Relaxed structures: Rb2FeSe2O6

In Rb2FeSe2O6, one Fe atom in 4 was replaced by Cu, Ag or In. All runs used one cell of 44 atoms, in which the atoms and the lattice relaxed.

Rb2FeSe2O6 (R-3m), spin-polarized, relaxed in HSE06:
{"group": "R-3m", "cell": {"a": 5.646, "c": 19.475}, "sites": [["Fe", "3b", 0, 0, 0.5], ["O", "18h", 0.0186, 0.5093, 0.7639], ["Rb", "6c", 0, 0, 0.3057], ["Se", "6c", 0, 0, 0.1335]]}

Cu substituting for Fe in Rb2FeSe2O6 (R-3m), 1 in 4, spin-polarized, relaxed in r2SCAN:
{"group": "C2/m", "cell": {"a": 14.477, "b": 11.144, "c": 9.213, "beta": 108.33}, "sites": [["Cu", "2d", 0, 0.5, 0.5], ["Fe", "2c", 0, 0, 0.5], ["Fe", "4e", 0.25, 0.25, 0], ["O", "4i", 0.0073, 0.5, 0.789], ["O", "4i", 0.0151, 0, 0.7427], ["O", "8j", 0.1108, 0.1302, 0.52], ["O", "8j", 0.1123, 0.3703, 0.5128], ["O", "8j", 0.1352, 0.1197, 0.9814], ["O", "8j", 0.1472, 0.3795, 0.9941], ["O", "8j", 0.2312, 0.2546, 0.7549], ["Rb", "4i", 0.1977, 0.5, 0.3088], ["Rb", "4i", 0.1982, 0, 0.3048], ["Rb", "8j", 0.0569, 0.2503, 0.1941], ["Se", "4i", 0.1277, 0.5, 0.8714], ["Se", "4i", 0.132, 0, 0.8642], ["Se", "8j", 0.1145, 0.2541, 0.6328]]}

Cu substituting for Fe in Rb2FeSe2O6 (R-3m), 1 in 4, spin-polarized, relaxed in PBEsol:
{"group": "C2/m", "cell": {"a": 14.399, "b": 11.105, "c": 9.157, "beta": 108.27}, "sites": [["Cu", "2d", 0, 0.5, 0.5], ["Fe", "2c", 0, 0, 0.5], ["Fe", "4e", 0.25, 0.25, 0], ["O", "4i", 0.0051, 0.5, 0.788], ["O", "4i", 0.0146, 0, 0.7405], ["O", "8j", 0.1112, 0.1279, 0.5203], ["O", "8j", 0.1135, 0.3704, 0.5113], ["O", "8j", 0.1358, 0.1211, 0.9821], ["O", "8j", 0.1466, 0.3781, 0.9946], ["O", "8j", 0.2319, 0.2543, 0.7589], ["Rb", "4i", 0.1979, 0.5, 0.3082], ["Rb", "4i", 0.1994, 0, 0.3043], ["Rb", "8j", 0.0568, 0.2505, 0.1948], ["Se", "4i", 0.1268, 0.5, 0.8701], ["Se", "4i", 0.1331, 0, 0.8635], ["Se", "8j", 0.114, 0.2541, 0.6328]]}

Cu substituting for Fe in Rb2FeSe2O6 (R-3m), 1 in 4, spin-polarized, relaxed in HSE06:
{"group": "C2/m", "cell": {"a": 14.529, "b": 11.139, "c": 9.359, "beta": 108.48}, "sites": [["Cu", "2d", 0, 0.5, 0.5], ["Fe", "2c", 0, 0, 0.5], ["Fe", "4e", 0.25, 0.25, 0], ["O", "4i", 0.0129, 0.5, 0.7824], ["O", "4i", 0.0147, 0, 0.7442], ["O", "8j", 0.1047, 0.3762, 0.5168], ["O", "8j", 0.1104, 0.1371, 0.5182], ["O", "8j", 0.1332, 0.1187, 0.9792], ["O", "8j", 0.1462, 0.3807, 0.9954], ["O", "8j", 0.2293, 0.2599, 0.7463], ["Rb", "4i", 0.1971, 0, 0.3021], ["Rb", "4i", 0.1991, 0.5, 0.3089], ["Rb", "8j", 0.0556, 0.2501, 0.1919], ["Se", "4i", 0.1298, 0, 0.8649], ["Se", "4i", 0.1314, 0.5, 0.8766], ["Se", "8j", 0.1132, 0.2554, 0.6332]]}

Ag substituting for Fe in Rb2FeSe2O6 (R-3m), 1 in 4, spin-polarized, relaxed in r2SCAN:
{"group": "R-3m", "cell": {"a": 11.252, "c": 19.59}, "sites": [["Ag", "3a", 0, 0, 0], ["Fe", "9e", 0, 0.5, 0], ["O", "18h", 0.0797, 0.1593, 0.4035], ["O", "18h", 0.0956, 0.1913, 0.9113], ["O", "36i", 0.0027, 0.246, 0.7325], ["Rb", "6c", 0, 0, 0.1978], ["Rb", "18h", 0.0013, 0.5007, 0.8051], ["Se", "6c", 0, 0, 0.3666], ["Se", "18h", 0.0047, 0.5024, 0.6294]]}

Ag substituting for Fe in Rb2FeSe2O6 (R-3m), 1 in 4, spin-polarized, relaxed in PBEsol:
{"group": "R-3m", "cell": {"a": 11.207, "c": 19.461}, "sites": [["Ag", "3a", 0, 0, 0], ["Fe", "9e", 0, 0.5, 0], ["O", "18h", 0.0805, 0.161, 0.4035], ["O", "18h", 0.0945, 0.189, 0.9117], ["O", "36i", 0.0012, 0.2455, 0.7331], ["Rb", "6c", 0, 0, 0.198], ["Rb", "18h", 0.0015, 0.5008, 0.8047], ["Se", "6c", 0, 0, 0.366], ["Se", "18h", 0.0047, 0.5023, 0.6299]]}

In substituting for Fe in Rb2FeSe2O6 (R-3m), 1 in 4, spin-polarized, relaxed in r2SCAN:
{"group": "R-3m", "cell": {"a": 11.291, "c": 19.478}, "sites": [["Fe", "9e", 0, 0.5, 0], ["In", "3a", 0, 0, 0], ["O", "18h", 0.0796, 0.1592, 0.4024], ["O", "18h", 0.0872, 0.1743, 0.9289], ["O", "36i", 0.0087, 0.254, 0.7403], ["Rb", "6c", 0, 0, 0.1963], ["Rb", "18h", 0.003, 0.5015, 0.1948], ["Se", "6c", 0, 0, 0.3661], ["Se", "18h", 0.0046, 0.5023, 0.369]]}

In substituting for Fe in Rb2FeSe2O6 (R-3m), 1 in 4, spin-polarized, relaxed in PBEsol:
{"group": "R-3m", "cell": {"a": 11.247, "c": 19.324}, "sites": [["Fe", "9e", 0, 0.5, 0], ["In", "3a", 0, 0, 0], ["O", "18h", 0.0807, 0.1615, 0.4029], ["O", "18h", 0.0873, 0.1746, 0.9278], ["O", "36i", 0.0057, 0.2516, 0.7394], ["Rb", "6c", 0, 0, 0.197], ["Rb", "18h", 0.0027, 0.5013, 0.1948], ["Se", "6c", 0, 0, 0.3662], ["Se", "18h", 0.0053, 0.5027, 0.3681]]}
